Computed properties of Sr3V2Se7 (I4/mmm)

This crystal was modelled from Sr3Ru2O7 (I4/mmm) by replacing O by Se, then replacing Ru by V.

Method
r2SCAN: meta-GGA DFT (VASP), gave the structure
PBEsol: plane-wave DFT (VASP), relaxed for itself
PET-OMat-S: machine-learned potential, relaxed for itself
GAM: plane-wave DFT (VASP), relaxed for itself

Computing times, on virtual CPUs of a shared Intel Xeon server
Method | k-points | One run
r2SCAN (VASP) | 7×7×7 | not given
PBEsol (VASP) | 7×7×7 | not given
GAM (VASP) | 7×7×7 | not given
PET-OMat-S | n/a | under 1 s on 1 CPU
PBEsol+DMFT (w2dynamics) | 8×8×8 | 16 min on 8 CPUs
One run is the wall time to compute the 12-atom cell from scratch, at fixed geometry with those k-points, plus any analysis of its bands, orbitals and charges, which differs between methods. DMFT's k-points and times are for primitive cells, which can have fewer atoms, and one run covers its bands and all the iterations of its loop.

A machine-learned potential finds that this structure, once disturbed, distorts and gains at least 98 meV per atom. r2SCAN tends to overstate a metal's moments. GAM is a nonseparable gradient functional of the Minnesota family, made for molecules, including those with transition metals. The density of states is a broadened average over interpolated bands, and can be 20% or more from the value at the Fermi level itself. The spins were started parallel, and another order may lie lower.

Properties
Method | Formation energy (eV/atom) | Spin moment per atom (μB) | Volume per atom (Å³) | Density of states within 0.4 eV of E_F (states/eV per atom)
r2SCAN | −1.402 | 0.19 | 25.62 | 0.56
PBEsol | −1.179 | 0.19 | 24.46 | 0.59
PET-OMat-S | −1.159 | n/a | 25.79 | n/a
GAM | −0.772 | 0.19 | 27.30 | 0.70

It has no band gap in r2SCAN, and the states at the Fermi level are mainly V d and Se p. Dynamical mean-field theory (PBEsol+DMFT in w2dynamics; U = 4.9 eV and J = 0.64 eV on V d; a static U of 3 eV on Se p) describes the paramagnet at 600 K. Such results depend on U and J, and some true Mott insulators stay metals. The paramagnet is a metal whose quasiparticles are damped, so its mass enhancement is rough. It has a mass enhancement of 2.1 and unscreened d moments of up to 1.2 μB.

Stability
At 0 K, PET-OMat-S finds it unstable, with imaginary vibration at the zone centre (down to 82i cm⁻¹).

Structure
{"space_group": "I4/mmm (No. 139)", "abc_angstrom": [4.776, 4.776, 26.954], "angles": [90, 90, 90], "sites": [["Se", "2b", 0, 0, 0.5], ["Se", "4e", 0, 0, 0.2991], ["Se", "8g", 0, 0.5, 0.0968], ["Sr", "2a", 0, 0, 0], ["Sr", "4e", 0, 0, 0.1854], ["V", "4e", 0, 0, 0.3932]]}